Relaxed structures: ScTaC2

Films of ScTaC2 with (11-20) faces were cut to different thicknesses. Each has the bulk's composition, and bare surfaces. Indices refer to the conventional cell of the ordered crystal (R-3m). On the cubic axes of the simpler crystal in which Sc and Ta aren't told apart, (11-20) is of the type {110}. The in-plane lattice was held at the bulk's, and all atoms relaxed.

The (11-20) surface of ScTaC2 (R-3m), 4.8 Å film, relaxed in PBEsol (VASP):
12
Lattice="5.572 0 0 -1.8065 5.1899 0 0 0 16.1727" pbc="T T F"
C 1.116 1.274 6.511
Sc -0.903 2.595 6.527
C 2.65 3.916 6.511
Ta 2.786 0 6.664
Sc 0 0 8.086
C 3.687 1.282 8.086
Ta 1.883 2.595 8.086
C 0.078 3.908 8.086
Ta 2.786 0 9.509
Sc -0.903 2.595 9.646
C 1.116 1.274 9.662
C 2.65 3.916 9.662

The (11-20) surface of ScTaC2 (R-3m), 6.3 Å film, relaxed in PBEsol (VASP):
16
Lattice="5.572 0 0 -1.8065 5.1899 0 0 0 17.7591" pbc="T T F"
Sc -0.903 2.595 6.526
C 1.105 1.251 6.557
C 2.66 3.938 6.557
Ta 2.786 0 6.743
Ta 1.883 2.595 7.919
C 3.683 1.288 8.029
C 0.083 3.902 8.029
Sc 0 0 8.053
C 0.986 1.307 9.73
Sc -0.903 2.595 9.706
C 2.779 3.883 9.73
Ta 2.786 0 9.84
Ta 1.883 2.595 11.016
Sc 0 0 11.233
C 3.564 1.344 11.202
C 0.202 3.846 11.202

The (11-20) surface of ScTaC2 (R-3m), 7.9 Å film, relaxed in PBEsol (VASP):
20
Lattice="5.572 0 0 -1.8065 5.1899 0 0 0 19.3454" pbc="T T F"
C 1.124 1.262 6.506
Sc -0.903 2.595 6.51
C 2.642 3.928 6.506
Ta 2.786 0 6.712
Ta 1.883 2.595 8.042
Sc 0 0 8.069
C 3.679 1.279 8.055
C 0.087 3.911 8.055
Ta 2.786 0 9.673
C 1.008 1.328 9.673
Sc -0.903 2.595 9.673
C 2.757 3.862 9.673
Sc 0 0 11.276
C 3.679 1.279 11.291
Ta 1.883 2.595 11.303
C 0.087 3.911 11.291
Ta 2.786 0 12.633
C 1.124 1.262 12.839
Sc -0.903 2.595 12.835
C 2.642 3.928 12.839

The (11-20) surface of ScTaC2 (R-3m), 9.5 Å film, relaxed in PBEsol (VASP):
24
Lattice="5.572 0 0 -1.8065 5.1899 0 0 0 20.9318" pbc="T T F"
C 1.118 1.255 6.535
Sc -0.903 2.595 6.522
C 2.647 3.935 6.535
Ta 2.786 0 6.736
C 3.685 1.284 8.038
Ta 1.883 2.595 7.984
C 0.08 3.906 8.038
Sc 0 0 8.068
C 1.013 1.326 9.692
Sc -0.903 2.595 9.671
C 2.753 3.864 9.692
Ta 2.786 0 9.786
Ta 1.883 2.595 11.146
C 3.656 1.269 11.24
C 0.11 3.921 11.24
Sc 0 0 11.261
Ta 2.786 0 12.948
C 0.983 1.311 12.894
Sc -0.903 2.595 12.864
C 2.782 3.879 12.894
Ta 1.883 2.595 14.196
Sc 0 0 14.41
C 3.55 1.34 14.397
C 0.215 3.85 14.397
